Orthorhombic NbW6Mo5 from first principles

The starting structure is a calculated one from the Alexandria database (agm006133977).

How was it computed?
We optimised the atoms and lattice with plane-wave r2SCAN in our DFT code, keeping the symmetry. We then ran the hybrid HSE06 (our DFT code) on the result. For comparison we relaxed it with PBEsol (our DFT code) and the machine-learned potential PET-OMAD-S.

Computing times, on virtual CPUs of a shared Intel Xeon server
Method | k-points | One run
r2SCAN (our DFT code) | 7×7×7 | 2.1 min on 1 CPU
r2SCAN (VASP) | 7×7×7 | not given
PBEsol (our DFT code) | 7×7×7 | 78 s on 1 CPU
r2SCAN+SOC (our DFT code) | 7×7×7 | 1.8 min on 4 CPUs
HSE06 (our DFT code) | 7×7×7 | 51 s on 16 CPUs
HISS (our DFT code) | 7×7×7 | 46 s on 16 CPUs
PET-OMAD-S | n/a | under 1 s on 1 CPU
One run is the wall time to compute the 12-atom cell from scratch, at fixed geometry with those k-points, plus any analysis of its bands, orbitals and charges, which differs between methods.

HSE06 tends to make a metal's bands too wide and its moments too large, so a GGA is often nearer to measurement. The density of states is a broadened average over interpolated bands, and can be 20% or more from the value at the Fermi level itself.

Where are the atoms?
The crystal is orthorhombic (Immm). Its primitive cell in extended XYZ format, in Å:
12
Lattice="-4.4784 0 0 0 6.3415 0 2.2392 -3.1708 -6.7345" pbc="T T T"
Nb 0 0 0
Mo 0 3.171 0
Mo -2.239 3.171 -2.244
Mo 0 0 -4.49
Mo 0 3.171 -4.478
Mo -2.239 0 -2.256
W -2.239 4.74 0
W -2.239 1.602 0
W -2.239 -1.578 -4.474
W 0 4.748 -2.261
W -2.239 1.578 -4.474
W 0 1.593 -2.261

What does the calculation predict?
Property | r2SCAN | HSE06 | PBEsol | PET-OMAD-S
Formation energy (eV/atom) | −0.026 | n/a | −0.031 | −0.016
Volume per atom (Å³) | 15.94 | n/a | 15.66 | 15.67
Bulk modulus (GPa) | n/a | n/a | 294 | 269
Density of states within 0.4 eV of E_F (states/eV per atom) | 0.45 | 0.36 | 0.50 | n/a
Shear modulus (GPa) | n/a | n/a | 139 | 102
Debye temperature from elasticity (K) | n/a | n/a | 407 | 351
Highest phonon at Γ (cm⁻¹) | n/a | n/a | 273 | 254

It has no band gap in r2SCAN, and the states at the Fermi level are mainly Mo d and W d. It has none in HSE06 or HISS either.

What is known of its stability?
At 0 K, PBEsol finds no imaginary vibration at the zone centre.